Relaxed structures: SnPb3Se4

Biaxial strain was applied to SnPb3Se4 in the (001) plane. Positive strain is tensile. Indices refer to the conventional cell of the ordered crystal (Cmmm). On the cubic axes of the simpler crystal in which Pb and Sn aren't told apart, (001) is of the type {110}. The atoms and the rest of the lattice relaxed, so that the only stress is the imposed one.

SnPb3Se4 (Cmmm), relaxed in PBE (GPAW):
{"group": "Cmmm", "cell": {"a": 8.727, "b": 12.335, "c": 4.36}, "sites": [["Pb", "2a", 0, 0, 0], ["Pb", "4f", 0.25, 0.25, 0.5], ["Se", "4h", 0.2447, 0.5, 0.5], ["Se", "4i", 0, 0.2528, 0], ["Sn", "2b", 0, 0.5, 0]]}

SnPb3Se4 (Cmmm), -1.5% biaxial strain in the (001) plane, relaxed in PBE (GPAW):
{"group": "Cmmm", "cell": {"a": 8.6, "b": 12.146, "c": 4.411}, "sites": [["Pb", "2a", 0, 0, 0], ["Pb", "4f", 0.25, 0.25, 0.5], ["Se", "4h", 0.2447, 0.5, 0.5], ["Se", "4i", 0, 0.2529, 0], ["Sn", "2b", 0, 0.5, 0]]}

SnPb3Se4 (Cmmm), -0.75% biaxial strain in the (001) plane, relaxed in PBE (GPAW):
{"group": "Cmmm", "cell": {"a": 8.665, "b": 12.238, "c": 4.386}, "sites": [["Pb", "2a", 0, 0, 0], ["Pb", "4f", 0.25, 0.25, 0.5], ["Se", "4h", 0.2447, 0.5, 0.5], ["Se", "4i", 0, 0.2528, 0], ["Sn", "2b", 0, 0.5, 0]]}

SnPb3Se4 (Cmmm), +0.75% biaxial strain in the (001) plane, relaxed in PBE (GPAW):
{"group": "Cmmm", "cell": {"a": 8.796, "b": 12.423, "c": 4.334}, "sites": [["Pb", "2a", 0, 0, 0], ["Pb", "4f", 0.25, 0.25, 0.5], ["Se", "4h", 0.2448, 0.5, 0.5], ["Se", "4i", 0, 0.2527, 0], ["Sn", "2b", 0, 0.5, 0]]}

SnPb3Se4 (Cmmm), +1.5% biaxial strain in the (001) plane, relaxed in PBE (GPAW):
{"group": "Cmmm", "cell": {"a": 8.862, "b": 12.516, "c": 4.312}, "sites": [["Pb", "2a", 0, 0, 0], ["Pb", "4f", 0.25, 0.25, 0.5], ["Se", "4h", 0.2448, 0.5, 0.5], ["Se", "4i", 0, 0.2526, 0], ["Sn", "2b", 0, 0.5, 0]]}

SnPb3Se4 (Cmmm), +1.5% biaxial strain in the (001) plane, other dimensions held, relaxed in PBE (GPAW):
{"group": "Cmmm", "cell": {"a": 8.862, "b": 12.516, "c": 4.359}, "sites": [["Pb", "2a", 0, 0, 0], ["Pb", "4f", 0.25, 0.25, 0.5], ["Se", "4h", 0.2449, 0.5, 0.5], ["Se", "4i", 0, 0.2525, 0], ["Sn", "2b", 0, 0.5, 0]]}
